Relaxed structures: InGaAl2N4

Shear strain was applied to InGaAl2N4 between [110] and [001]. The strain is the decrease of the right angle between them, in hundredths of a radian. Only the atoms relaxed in the strained cells.

InGaAl2N4 (P-42m), relaxed in r2SCAN+D3(BJ) (our DFT code):
{"group": "P-42m", "cell": {"a": 4.544, "c": 4.54}, "sites": [["Al", "2f", 0, 0.5, 0.5], ["Ga", "1a", 0, 0, 0], ["In", "1d", 0.5, 0.5, 0], ["N", "4n", 0.236, 0.236, 0.2754]]}

InGaAl2N4 (P-42m), relaxed in PBE (CP2K):
{"group": "P-42m", "cell": {"a": 4.609, "c": 4.604}, "sites": [["Al", "2f", 0, 0.5, 0.5], ["Ga", "1a", 0, 0, 0], ["In", "1d", 0.5, 0.5, 0], ["N", "4n", 0.2363, 0.2363, 0.2771]]}

InGaAl2N4 (P-42m), +2.25% shear strain between [110] and [001], relaxed in PBEsol (our DFT code):
{"group": "Cm", "cell": {"a": 6.452, "b": 6.451, "c": 4.547, "beta": 91.29}, "sites": [["Al", "4b", 0.2503, 0.2496, 0.5], ["Ga", "2a", 0.0013, 0, 0.0001], ["In", "2a", 0.0033, 0.5, 0.0001], ["N", "2a", 0.2355, 0, 0.7262], ["N", "2a", 0.2634, 0.5, 0.7243], ["N", "4b", 0.498, 0.2639, 0.2746]]}

InGaAl2N4 (P-42m), +2.25% shear strain between [110] and [001], relaxed in r2SCAN+D3(BJ) (our DFT code):
{"group": "Cm", "cell": {"a": 6.426, "b": 6.426, "c": 4.54, "beta": 91.29}, "sites": [["Al", "4b", 0.2502, 0.2495, 0.5], ["Ga", "2a", 0.0013, 0, 0.0001], ["In", "2a", 0.0034, 0.5, 0.0001], ["N", "2a", 0.2355, 0, 0.7256], ["N", "2a", 0.2635, 0.5, 0.7236], ["N", "4b", 0.4979, 0.264, 0.2753]]}

InGaAl2N4 (P-42m), +4.5% shear strain between [110] and [001], relaxed in PBEsol (our DFT code):
{"group": "Cm", "cell": {"a": 6.453, "b": 6.451, "c": 4.547, "beta": 92.58}, "sites": [["Al", "4b", 0.2505, 0.2491, 0.5002], ["Ga", "2a", 0.0026, 0, 0.0003], ["In", "2a", 0.0066, 0.5, 0.0003], ["N", "2a", 0.235, 0, 0.727], ["N", "2a", 0.2628, 0.5, 0.7233], ["N", "4b", 0.496, 0.2639, 0.2744]]}

InGaAl2N4 (P-42m), +4.5% shear strain between [110] and [001], relaxed in r2SCAN+D3(BJ) (our DFT code):
{"group": "Cm", "cell": {"a": 6.428, "b": 6.426, "c": 4.541, "beta": 92.58}, "sites": [["Al", "4b", 0.2504, 0.2491, 0.5002], ["Ga", "2a", 0.0026, 0, 0.0003], ["In", "2a", 0.0069, 0.5, 0.0003], ["N", "2a", 0.2351, 0, 0.7264], ["N", "2a", 0.263, 0.5, 0.7225], ["N", "4b", 0.4959, 0.2639, 0.2751]]}

InGaAl2N4 (P-42m), +6.75% shear strain between [110] and [001], relaxed in PBEsol (our DFT code):
{"group": "Cm", "cell": {"a": 6.455, "b": 6.451, "c": 4.549, "beta": 93.87}, "sites": [["Al", "4b", 0.2508, 0.2487, 0.5004], ["Ga", "2a", 0.0038, 0, 0.0007], ["In", "2a", 0.0099, 0.5, 0.0006], ["N", "2a", 0.2345, 0, 0.7277], ["N", "2a", 0.2622, 0.5, 0.7222], ["N", "4b", 0.494, 0.2638, 0.274]]}

InGaAl2N4 (P-42m), +6.75% shear strain between [110] and [001], relaxed in r2SCAN+D3(BJ) (our DFT code):
{"group": "Cm", "cell": {"a": 6.43, "b": 6.426, "c": 4.542, "beta": 93.87}, "sites": [["Al", "4b", 0.2505, 0.2486, 0.5004], ["Ga", "2a", 0.0038, 0, 0.0007], ["In", "2a", 0.0103, 0.5, 0.0006], ["N", "2a", 0.2348, 0, 0.7272], ["N", "2a", 0.2624, 0.5, 0.7214], ["N", "4b", 0.4938, 0.2638, 0.2747]]}

InGaAl2N4 (P-42m), +6.75% shear strain between [110] and [001], relaxed in PBE (CP2K):
{"group": "Cm", "cell": {"a": 6.522, "b": 6.518, "c": 4.607, "beta": 93.87}, "sites": [["Al", "4b", 0.25, 0.2491, 0.5004], ["Ga", "2a", 0.005, 0, 0.002], ["In", "2a", 0.0095, 0.5, 0.9998], ["N", "2a", 0.235, 0, 0.7243], ["N", "2a", 0.2627, 0.5, 0.7208], ["N", "4b", 0.4939, 0.2632, 0.2762]]}
